Computed properties of K3CTe3F (R-3c)

This crystal was derived from K3CS3F (R-3c; itself made from K3CO3F by substitution) by replacing S by Te.

Method
Structure relaxed by PBE in the program GPAW. Also run on that structure: the hybrid HSEsol (VASP). Relaxed separately: the machine-learned potential SevenNet-0+D3(BJ).

Computing times, on virtual CPUs of a shared server
Method | k-points | One run
PBE (GPAW) | 4×4×4 | 3.6 min on 8 CPUs
HSEsol (VASP) | 2×2×2 | not given
SevenNet-0+D3(BJ) | n/a | under 1 s on 1 CPU
One run is the wall time to compute the 16-atom cell from scratch, at fixed geometry with those k-points, plus any analysis of its bands, orbitals and charges, which differs between methods.

A machine-learned potential finds that this structure, once disturbed, distorts and gains at least 120 meV per atom. Spin-orbit coupling is left out of the properties listed below, though the crystal holds Te. The formation energy's elemental references include diamond-cubic C.

Structure
data_K3CTe3F
_symmetry_space_group_name_H-M 'R-3c'
_symmetry_Int_Tables_number 167
_cell_length_a 9.668
_cell_length_b 9.668
_cell_length_c 20.624
_cell_angle_alpha 90
_cell_angle_beta 90
_cell_angle_gamma 120
loop_
_atom_site_label
_atom_site_fract_x
_atom_site_fract_y
_atom_site_fract_z
C1 0 0 0.25
F1 0 0 0
Te1 0 0.2137 0.25
K1 0 0.5684 0.25

K has 2 F at 3.34 and 5 Te at 3.43 to 3.61 Å.

Stability
At 0 K, local-orbital LDA in the program SIESTA finds it unstable, with imaginary vibration at the zone centre (down to 132i cm⁻¹).

Properties
Property | PBE | HSEsol | SevenNet-0+D3(BJ)
Band gap (eV) | 0.66 | 1.36 | n/a
Formation energy (eV/atom) | −0.627 | n/a | −0.695
Volume per atom (Å³) | 34.78 | n/a | 32.22
Highest TO phonon at Γ (cm⁻¹) | n/a | n/a | 626

In PBE the gap is nearly direct; the valence edge is mainly Te p; the conduction edge is mainly C p and Te p. mBJ in the program VASP has no result, as it failed a test of convergence.